Relaxed structures: HfTi3N4

A uniaxial stress strained HfTi3N4 along [0001]. Positive strain is tensile. Indices refer to the conventional cell of the ordered crystal (R-3m). On the cubic axes of the simpler crystal in which Ti and Hf aren't told apart, [0001] is of the type <111>. The atoms and the rest of the lattice relaxed, so that the only stress is the imposed one.

HfTi3N4 (R-3m), -1% uniaxial strain along [0001], relaxed in r2SCAN (VASP):
{"group": "R-3m", "cell": {"a": 3.066, "c": 29.516}, "sites": [["Hf", "3a", 0, 0, 0], ["N", "6c", 0, 0, 0.1262], ["N", "6c", 0, 0, 0.3775], ["Ti", "3b", 0, 0, 0.5], ["Ti", "6c", 0, 0, 0.2473]]}

HfTi3N4 (R-3m), -1% uniaxial strain along [0001], relaxed in PBEsol (Quantum ESPRESSO):
{"group": "R-3m", "cell": {"a": 3.043, "c": 29.328}, "sites": [["Hf", "3a", 0, 0, 0], ["N", "6c", 0, 0, 0.1263], ["N", "6c", 0, 0, 0.3783], ["Ti", "3b", 0, 0, 0.5], ["Ti", "6c", 0, 0, 0.2472]]}

HfTi3N4 (R-3m), +1% uniaxial strain along [0001], relaxed in r2SCAN (VASP):
{"group": "R-3m", "cell": {"a": 3.05, "c": 30.112}, "sites": [["Hf", "3a", 0, 0, 0], ["N", "6c", 0, 0, 0.1262], ["N", "6c", 0, 0, 0.3776], ["Ti", "3b", 0, 0, 0.5], ["Ti", "6c", 0, 0, 0.2474]]}

HfTi3N4 (R-3m), +1% uniaxial strain along [0001], relaxed in PBEsol (Quantum ESPRESSO):
{"group": "R-3m", "cell": {"a": 3.026, "c": 29.921}, "sites": [["Hf", "3a", 0, 0, 0], ["N", "6c", 0, 0, 0.1263], ["N", "6c", 0, 0, 0.3783], ["Ti", "3b", 0, 0, 0.5], ["Ti", "6c", 0, 0, 0.2473]]}

HfTi3N4 (R-3m), +2% uniaxial strain along [0001], relaxed in r2SCAN (VASP):
{"group": "R-3m", "cell": {"a": 3.042, "c": 30.41}, "sites": [["Hf", "3a", 0, 0, 0], ["N", "6c", 0, 0, 0.1262], ["N", "6c", 0, 0, 0.3776], ["Ti", "3b", 0, 0, 0.5], ["Ti", "6c", 0, 0, 0.2474]]}

HfTi3N4 (R-3m), +2% uniaxial strain along [0001], relaxed in PBEsol (Quantum ESPRESSO):
{"group": "R-3m", "cell": {"a": 3.018, "c": 30.217}, "sites": [["Hf", "3a", 0, 0, 0], ["N", "6c", 0, 0, 0.1263], ["N", "6c", 0, 0, 0.3784], ["Ti", "3b", 0, 0, 0.5], ["Ti", "6c", 0, 0, 0.2473]]}

HfTi3N4 (R-3m), +2% uniaxial strain along [0001], other dimensions held, relaxed in r2SCAN (VASP):
{"group": "R-3m", "cell": {"a": 3.058, "c": 30.41}, "sites": [["Hf", "3a", 0, 0, 0], ["N", "6c", 0, 0, 0.1262], ["N", "6c", 0, 0, 0.3774], ["Ti", "3b", 0, 0, 0.5], ["Ti", "6c", 0, 0, 0.2474]]}

HfTi3N4 (R-3m), +2% uniaxial strain along [0001], other dimensions held, relaxed in PBEsol (Quantum ESPRESSO):
{"group": "R-3m", "cell": {"a": 3.034, "c": 30.217}, "sites": [["Hf", "3a", 0, 0, 0], ["N", "6c", 0, 0, 0.1263], ["N", "6c", 0, 0, 0.3782], ["Ti", "3b", 0, 0, 0.5], ["Ti", "6c", 0, 0, 0.2473]]}
